ZnMn2Te3 (P-3m1)

This crystal was derived from CdMn2Te3 (P-3m1; itself made from MnTe by substitution) by replacing Cd by Zn.

Method
Structure relaxed by PBE in the program VASP. Also run on that structure: r2SCAN (VASP). Relaxed separately: the machine-learned potential SevenNet-l3i5.

Computing times, on virtual CPUs of a shared server
Method | k-points | One run
PBE (VASP) | 9×9×2 | 3.6 min on 8 CPUs
r2SCAN (VASP) | 9×9×2 | 29 min on 16 CPUs
HSEsol (VASP) | 5×5×1 | 29 min on 16 CPUs
SevenNet-l3i5 | n/a | under 1 s on 1 CPU
One run is the wall time to compute the 12-atom cell from scratch, at fixed geometry with those k-points, plus any analysis of its bands, orbitals and charges, which differs between methods.

The density of states is a broadened average over interpolated bands, and can be 20% or more from the value at the Fermi level itself. The formation energy's elemental references include antiferromagnetic fcc Mn. Bulk ZnMn2Te3 was computed with one antiparallel order, which can lower its symmetry. At its relaxed geometry under PBE, the parallel order ends about 115 meV per magnetic atom higher, and no other order was tried.

Properties
Method | Formation energy (eV/atom) | Volume per atom (Å³) | Bulk modulus (GPa) | Density of states within 0.4 eV of E_F (states/eV per atom)
PBE | −0.136 | 23.96 | n/a | 0.31
SevenNet-l3i5 | −0.133 | 23.65 | 44 | n/a
r2SCAN | n/a | n/a | n/a | 0.10

It has no band gap in PBE, and the states at the Fermi level are mainly Mn d and Te p.

Stability
At 0 K, SevenNet-l3i5 finds a vibration that is very soft or unstable.

Structure
The crystal is trigonal (P-3m1). Its primitive cell in extended XYZ format, in Å:
12
Lattice="4.1115 0 0 -2.0557 3.5606 0 0 0 19.6421" pbc="T T T"
Mn 0 0 0
Mn 0 0 3.206
Mn 0 0 9.821
Mn 0 0 16.436
Zn 0 0 6.503
Zn 0 0 13.139
Te 0 2.374 1.61
Te 2.056 1.187 4.86
Te 0 2.374 8.186
Te 2.056 1.187 11.456
Te 0 2.374 14.782
Te 2.056 1.187 18.032